Monoclinic MnAlB from first principles

The starting structure is a calculated one from the Alexandria database (agm001024582).

The geometry is from r2SCAN (our DFT code, 500 eV cutoff) under symmetry constraints. Values from the hybrid HSE06 (our DFT code), PBEsol (our DFT code) and the machine-learned potential PET-OMat-S follow a separate relaxation.

Computing times, on virtual CPUs of a shared AMD EPYC server
Method | k-points | One run
r2SCAN (our DFT code) | 14×14×7 | 63 s on 1 CPU
r2SCAN (GPAW) | 14×14×7 | not given
PBEsol (our DFT code) | 14×14×7 | 60 s on 1 CPU
r2SCAN+rVV10 (our DFT code) | 14×14×7 | 61 s on 2 CPUs
v2-sregTM (VASP) | 14×14×7 | not given
HSE06 (our DFT code) | 11×11×6 | 36 s on 4 CPUs
HISS (our DFT code) | 11×11×6 | 41 s on 4 CPUs
PET-OMat-S | n/a | under 1 s on 1 CPU
PBEsol+DMFT (w2dynamics) | 12×12×6 | not given
One run is the wall time to compute the 6-atom cell from scratch, at fixed geometry with those k-points, plus any analysis of its bands, orbitals and charges, which differs between methods. DMFT's k-points and times are for primitive cells, which can have fewer atoms, and one run covers its bands and all the iterations of its loop.

The properties listed below are for a state with no moment on Mn. The formation energy's elemental references include antiferromagnetic fcc Mn. The density of states is a broadened average over interpolated bands, and can be 20% or more from the value at the Fermi level itself.

Property | r2SCAN | HSE06 | PBEsol | PET-OMat-S
Band gap (eV) | 0.09 | 0.70 | 0.00 | n/a
Formation energy (eV/atom) | −0.199 | 0.254 | −0.348 | −0.315
Volume per atom (Å³) | 10.29 | 10.12 | 10.22 | 10.49
Bulk modulus (GPa) | n/a | 205 | 197 | 155
Density of states at E_F (states/eV per atom) | n/a | n/a | 0.23 | n/a
Shear modulus (GPa) | n/a | 147 | 134 | 108
Debye temperature from elasticity (K) | n/a | 819 | 785 | 707
Highest phonon at Γ (cm⁻¹) | n/a | 977 | 964 | 930

The hybrid HISS in our DFT code disagrees on the band gap, giving 0.96 eV. Dynamical mean-field theory (PBEsol+DMFT in w2dynamics; U = 6 eV and J = 0.76 eV on Mn d) describes the paramagnet at 600 K. Such results depend on U and J. The paramagnet is a Fermi liquid. It has a mass enhancement of 1.3 and no large unscreened d moment.

At 0 K, PBEsol finds no imaginary vibration at the zone centre.

The crystal is monoclinic (C2/m). Its primitive cell in extended XYZ format, in Å:
6
Lattice="-1.4641 -3.7656 0.0041 1.4641 -3.7656 0.0041 0 0.145 5.5974" pbc="T T T"
B 0 -3.174 0.604
B 0 -4.212 5.002
Al 0 -0.985 3.497
Al 0 -6.401 2.109
Mn 0 -1.08 0.816
Mn 0 -6.306 4.789